Relaxed structures: SnGeSSe

Films of SnGeSSe with (11-20) faces were cut to different thicknesses. Each has the bulk's composition, and bare surfaces. The in-plane lattice was held at the bulk's, and all atoms relaxed.

SnGeSSe (R3m), relaxed in r2SCAN (VASP):
{"group": "R3m", "cell": {"a": 3.981, "c": 21.554}, "sites": [["Ge", "3a", 0, 0, 0.5068], ["S", "3a", 0, 0, 0.7451], ["Se", "3a", 0, 0, 0.235], ["Sn", "3a", 0, 0, 0.0131]]}

The (11-20) surface of SnGeSSe (R3m), 4.0 Å film, relaxed in r2SCAN (VASP):
8
Lattice="7.5385 0.1789 0 -2.2569 6.5155 0 0 0 14.9894" pbc="T T F"
Sn -0.89 3.175 6.435
Ge 1.634 6.501 6.549
Se 3.697 5.056 6.872
S 1.223 1.825 7.037
S 0.095 5.083 7.953
Se 4.826 1.799 8.118
Ge 2.763 3.243 8.441
Sn -2.018 6.433 8.555

The (11-20) surface of SnGeSSe (R3m), 6.0 Å film, relaxed in r2SCAN (VASP):
12
Lattice="7.5385 0.1789 0 -2.2569 6.5155 0 0 0 16.9788" pbc="T T F"
Sn -0.799 3.225 6.542
S 1.024 1.673 6.615
Se 3.511 4.962 6.554
Ge 1.694 6.404 6.73
Sn 0.123 0.108 8.489
Se 5.159 1.971 8.489
Ge 2.692 3.439 8.489
S 0.421 5.108 8.489
Ge 1.694 6.404 10.249
S 1.024 1.673 10.363
Sn -0.799 3.225 10.436
Se 3.511 4.962 10.425

The (11-20) surface of SnGeSSe (R3m), 8.0 Å film, relaxed in r2SCAN (VASP):
16
Lattice="7.5385 0.1789 0 -2.2569 6.5155 0 0 0 18.9682" pbc="T T F"
Sn -0.862 3.209 6.316
Ge 1.631 6.452 6.452
Se 3.681 5.027 6.673
S 1.21 1.809 6.842
S 0.125 5.069 7.944
Se 4.854 1.797 7.974
Ge 2.747 3.269 8.269
Sn -2.056 6.482 8.395
Sn -0.928 3.225 10.573
Ge 1.619 6.526 10.699
S 1.254 1.812 11.024
Se 3.725 5.055 10.994
S 0.082 5.067 12.126
Se 4.809 1.769 12.295
Ge 2.76 3.194 12.516
Sn -1.99 6.467 12.652
